Relaxed structures: Zr3S3Se2Te

Biaxial strain was applied to Zr3S3Se2Te in the (001) plane. Positive strain is tensile. Indices refer to the conventional cell of the ordered crystal (Cm). The atoms and the rest of the lattice relaxed, so that the only stress is the imposed one.

Zr3S3Se2Te (Cm), relaxed in rev-vdW-DF2 (VASP):
{"group": "Cm", "cell": {"a": 19.39, "b": 3.72, "c": 6.226, "beta": 92.22}, "sites": [["S", "2a", 0.1065, 0, 0.771], ["S", "2a", 0.2256, 0, 0.222], ["S", "2a", 0.4438, 0, 0.7746], ["Se", "2a", 0.0591, 0.5, 0.2684], ["Se", "2a", 0.3917, 0.5, 0.2627], ["Te", "2a", 0.2732, 0.5, 0.6939], ["Zr", "2a", 0.0009, 0, 0.9983], ["Zr", "2a", 0.1641, 0.5, 0.0041], ["Zr", "2a", 0.3352, 0, 0.0049]]}

Zr3S3Se2Te (Cm), -1.5% biaxial strain in the (001) plane, relaxed in r2SCAN+D3(BJ) (VASP):
{"group": "Cm", "cell": {"a": 19.197, "b": 3.704, "c": 6.293, "beta": 92.71}, "sites": [["S", "2a", 0.0562, 0.5, 0.2208], ["S", "2a", 0.2741, 0.5, 0.7815], ["S", "2a", 0.3947, 0.5, 0.2262], ["Se", "2a", 0.1084, 0, 0.7411], ["Se", "2a", 0.4395, 0, 0.7346], ["Te", "2a", 0.2272, 0, 0.3032], ["Zr", "2a", 0.1651, 0.5, 0.9965], ["Zr", "2a", 0.3355, 0, 0.9989], ["Zr", "2a", 0.4993, 0.5, 0.9973]]}

Zr3S3Se2Te (Cm), -1.5% biaxial strain in the (001) plane, relaxed in rev-vdW-DF2 (VASP):
{"group": "Cm", "cell": {"a": 19.1, "b": 3.664, "c": 6.278, "beta": 92.29}, "sites": [["S", "2a", 0.1062, 0, 0.7687], ["S", "2a", 0.2258, 0, 0.2242], ["S", "2a", 0.4437, 0, 0.7724], ["Se", "2a", 0.0597, 0.5, 0.2708], ["Se", "2a", 0.3916, 0.5, 0.2653], ["Te", "2a", 0.273, 0.5, 0.6908], ["Zr", "2a", 0.0007, 0, 0.9997], ["Zr", "2a", 0.164, 0.5, 0.0035], ["Zr", "2a", 0.3352, 0, 0.0047]]}

Zr3S3Se2Te (Cm), -3% biaxial strain in the (001) plane, relaxed in r2SCAN+D3(BJ) (VASP):
{"group": "Cm", "cell": {"a": 18.905, "b": 3.648, "c": 6.349, "beta": 92.96}, "sites": [["S", "2a", 0.1048, 0, 0.7715], ["S", "2a", 0.2263, 0, 0.2205], ["S", "2a", 0.4434, 0, 0.7773], ["Se", "2a", 0.0613, 0.5, 0.2675], ["Se", "2a", 0.3919, 0.5, 0.2614], ["Te", "2a", 0.2723, 0.5, 0.6939], ["Zr", "2a", 0.0007, 0, 0.0037], ["Zr", "2a", 0.1644, 0.5, 0.0004], ["Zr", "2a", 0.335, 0, 0.0037]]}

Zr3S3Se2Te (Cm), -3% biaxial strain in the (001) plane, relaxed in rev-vdW-DF2 (VASP):
{"group": "Cm", "cell": {"a": 18.808, "b": 3.609, "c": 6.333, "beta": 92.36}, "sites": [["S", "2a", 0.1058, 0, 0.7666], ["S", "2a", 0.226, 0, 0.2261], ["S", "2a", 0.4437, 0, 0.7704], ["Se", "2a", 0.0603, 0.5, 0.2731], ["Se", "2a", 0.3916, 0.5, 0.2677], ["Te", "2a", 0.2727, 0.5, 0.6872], ["Zr", "2a", 0.0006, 0, 0.0012], ["Zr", "2a", 0.1639, 0.5, 0.0032], ["Zr", "2a", 0.3354, 0, 0.0044]]}

Zr3S3Se2Te (Cm), -4.5% biaxial strain in the (001) plane, relaxed in r2SCAN+D3(BJ) (VASP):
{"group": "Cm", "cell": {"a": 18.614, "b": 3.591, "c": 6.406, "beta": 93.32}, "sites": [["S", "2a", 0.1038, 0, 0.7693], ["S", "2a", 0.2268, 0, 0.2219], ["S", "2a", 0.4429, 0, 0.7758], ["Se", "2a", 0.0625, 0.5, 0.2697], ["Se", "2a", 0.3923, 0.5, 0.2641], ["Te", "2a", 0.2715, 0.5, 0.6903], ["Zr", "2a", 0.0006, 0, 0.0052], ["Zr", "2a", 0.1643, 0.5, 0.9998], ["Zr", "2a", 0.3352, 0, 0.0038]]}

Zr3S3Se2Te (Cm), -4.5% biaxial strain in the (001) plane, relaxed in rev-vdW-DF2 (VASP):
{"group": "Cm", "cell": {"a": 18.517, "b": 3.553, "c": 6.377, "beta": 92.33}, "sites": [["S", "2a", 0.1055, 0, 0.7644], ["S", "2a", 0.2261, 0, 0.2287], ["S", "2a", 0.4438, 0, 0.7683], ["Se", "2a", 0.0608, 0.5, 0.2754], ["Se", "2a", 0.3914, 0.5, 0.2698], ["Te", "2a", 0.2726, 0.5, 0.6845], ["Zr", "2a", 0.0004, 0, 0.0025], ["Zr", "2a", 0.164, 0.5, 0.0026], ["Zr", "2a", 0.3353, 0, 0.0038]]}

Zr3S3Se2Te (Cm), -4.5% biaxial strain in the (001) plane, other dimensions held, relaxed in r2SCAN+D3(BJ) (VASP):
{"group": "Cm", "cell": {"a": 18.613, "b": 3.591, "c": 6.246, "beta": 92.48}, "sites": [["S", "2a", 0.1055, 0, 0.7636], ["S", "2a", 0.2257, 0, 0.2284], ["S", "2a", 0.4437, 0, 0.7686], ["Se", "2a", 0.0605, 0.5, 0.2746], ["Se", "2a", 0.3917, 0.5, 0.2693], ["Te", "2a", 0.2728, 0.5, 0.6871], ["Zr", "2a", 0.0007, 0, 0.0023], ["Zr", "2a", 0.1642, 0.5, 0.0014], ["Zr", "2a", 0.3352, 0, 0.0047]]}

Zr3S3Se2Te (Cm), -4.5% biaxial strain in the (001) plane, other dimensions held, relaxed in rev-vdW-DF2 (VASP):
{"group": "Cm", "cell": {"a": 18.518, "b": 3.553, "c": 6.225, "beta": 92.11}, "sites": [["S", "2a", 0.1062, 0, 0.7582], ["S", "2a", 0.2256, 0, 0.2344], ["S", "2a", 0.4438, 0, 0.7616], ["Se", "2a", 0.06, 0.5, 0.2804], ["Se", "2a", 0.3917, 0.5, 0.2757], ["Te", "2a", 0.273, 0.5, 0.6811], ["Zr", "2a", 0.0005, 0, 0.0003], ["Zr", "2a", 0.1639, 0.5, 0.0033], ["Zr", "2a", 0.3354, 0, 0.005]]}
